Relaxed structures: PtNiCuAl

One point defect at a time was put into PtNiCuAl: Cu vacancy; H interstitial. The perfect cell has 32 atoms. Its lattice was held, and the atoms relaxed.

A neutral Cu vacancy in PtNiCuAl (Pmmm), 32-atom cell, relaxed in r2SCAN:
{"group": "Fmmm", "cell": {"a": 7.607, "b": 14.065, "c": 15.027}, "sites": [["Al", "16j", 0.25, 0.25, 0.1241], ["Al", "16n", 0.2439, 0, 0.1239], ["Cu", "4b", 0, 0, 0.5], ["Cu", "8c", 0, 0.25, 0.25], ["Cu", "8h", 0, 0.2485, 0.5], ["Cu", "8i", 0, 0, 0.2488], ["Ni", "16m", 0, 0.1234, 0.375], ["Ni", "16m", 0, 0.1263, 0.1243], ["Pt", "16k", 0.25, 0.1251, 0.25], ["Pt", "16o", 0.2452, 0.1224, 0]]}

A neutral Cu vacancy in PtNiCuAl (Pmmm), 32-atom cell, relaxed in PBEsol:
{"group": "Fmmm", "cell": {"a": 7.557, "b": 14.079, "c": 14.981}, "sites": [["Al", "16j", 0.25, 0.25, 0.1242], ["Al", "16n", 0.2427, 0, 0.1235], ["Cu", "4b", 0, 0, 0.5], ["Cu", "8c", 0, 0.25, 0.25], ["Cu", "8h", 0, 0.2484, 0.5], ["Cu", "8i", 0, 0, 0.2493], ["Ni", "16m", 0, 0.1234, 0.3751], ["Ni", "16m", 0, 0.1266, 0.1245], ["Pt", "16k", 0.25, 0.1249, 0.25], ["Pt", "16o", 0.245, 0.1227, 0]]}

A neutral H interstitial in PtNiCuAl (Pmmm), 32-atom cell, relaxed in r2SCAN:
{"group": "Fmmm", "cell": {"a": 7.607, "b": 14.065, "c": 15.027}, "sites": [["Al", "32p", 0.2477, 0.1257, 0.1257], ["Cu", "8h", 0, 0.1257, 0], ["Cu", "8h", 0, 0.1293, 0.5], ["Cu", "16m", 0, 0.125, 0.2503], ["H", "4b", 0, 0, 0.5], ["Ni", "8i", 0, 0, 0.1251], ["Ni", "8i", 0, 0, 0.3743], ["Ni", "16m", 0, 0.2498, 0.3745], ["Pt", "8d", 0.25, 0, 0.25], ["Pt", "8e", 0.25, 0.25, 0], ["Pt", "8f", 0.25, 0.25, 0.25], ["Pt", "8g", 0.2468, 0, 0]]}

A neutral H interstitial in PtNiCuAl (Pmmm), 32-atom cell, relaxed in PBEsol:
{"group": "Fmmm", "cell": {"a": 7.557, "b": 14.079, "c": 14.981}, "sites": [["Al", "32p", 0.2479, 0.1257, 0.1257], ["Cu", "8h", 0, 0.1258, 0], ["Cu", "8h", 0, 0.1291, 0.5], ["Cu", "16m", 0, 0.1251, 0.2503], ["H", "4b", 0, 0, 0.5], ["Ni", "8i", 0, 0, 0.1252], ["Ni", "8i", 0, 0, 0.3743], ["Ni", "16m", 0, 0.2498, 0.3746], ["Pt", "8d", 0.25, 0, 0.25], ["Pt", "8e", 0.25, 0.25, 0], ["Pt", "8f", 0.25, 0.25, 0.25], ["Pt", "8g", 0.2463, 0, 0]]}
